Crystal record: Cs2KCrF6 (Fm-3m)

The starting structure is Materials Project mp-560956.

VASP relaxed the atoms and the lattice in PBE+U, with PBE PAW potentials (F, K_sv, Cr_pv, Cs_sv), a 520 eV cutoff, Gaussian smearing of 0.05 eV, U = 3.7 eV on Cr d and 4×4×4 k-points along the computed cell's own vectors. r2SCAN was run once at that geometry, with no U, from the same starting spins. Its potential for Cr has the 3p shell in the core. The spins are collinear and spin–orbit coupling is left out, so no moment has an orbital part. An atom's moment is the part within a sphere round it, so the atoms' moments needn't add up to the cell's. In a test, such moments on V to Ni lay typically 0.2 to 0.4 μB from measured ordered moments. In a test, a search of spin orders like the one below ended with antiparallel spins for three in four known antiferromagnets, and with parallel ones for seven in eight ferromagnets.

Computing times, on virtual CPUs of a shared Intel Xeon server
Method | k-points | Work | Runs | Total CPU time
PBE+U (VASP) | 4×4×4 | 1 cell of 10 atoms, relaxed | 5 | 2.3 h
r2SCAN (VASP) | 4×4×4 | 1 cell of 10 atoms, fixed geometry | 1 | 8.8 min
A total includes any relaxation, mostly from another method's geometry, and further runs for band edges, spin states, other properties or references, whose cells and meshes can differ.

The PBE+U formation energy is against the pure elements, each relaxed by the same method but with no U on Cr. It includes the fitted corrections of Wang et al. (2021) that the Materials Project uses: −0.462 eV for each F and −1.999 eV for each Cr. In a test on known compounds, such values lay typically 0.05 eV per atom from measured enthalpies, and over 0.18 in one case of ten. It doesn't show whether the crystal is stable against other compounds.

Property | Method and value
Net spin moment of the 10-atom cell | PBE+U gives 3.00 μB, r2SCAN gives 3.00 μB
Formation energy | PBE+U gives −3.138 eV/atom
Volume | PBE+U gives 19.34 Å³ per atom

In PBE+U the state given has parallel spins, and a gap at the computed k-points. Its spins started with sizes of 4 μB on Cr. The crystal was first relaxed from a start with parallel spins, and two other patterns of signs were then tried at that geometry. The first state is the one given. The nearest other had antiparallel spins that cancel, and lay within 1 meV per atom of Cr of it, above or below. So small a difference leaves the true order open. The relaxation kept the symmetry of the atoms and their starting spins. Any distortions of under 0.02 Å were then averaged out.

The crystal is cubic, Fm-3m (No. 225), with a = 9.179 Å. These and the sites are of the conventional cell, and the computed one has 10 atoms.

Element | Site | Position | Spin moment in PBE+U (μB) | Spin moment in r2SCAN (μB)
F | 24e | 0, 0, 0.2139 | 0.00 | 0.01
K | 4b | 0, 0, 1/2 | 0.00 | 0.00
Cr | 4a | 0, 0, 0 | 2.91 | 2.87
Cs | 8c | 1/4, 1/4, 1/4 | 0.00 | 0.00

The measured lattice constant a is 9.004 Å (Siebert and Hoppe, 1972), while PBE+U gives 9.179 Å.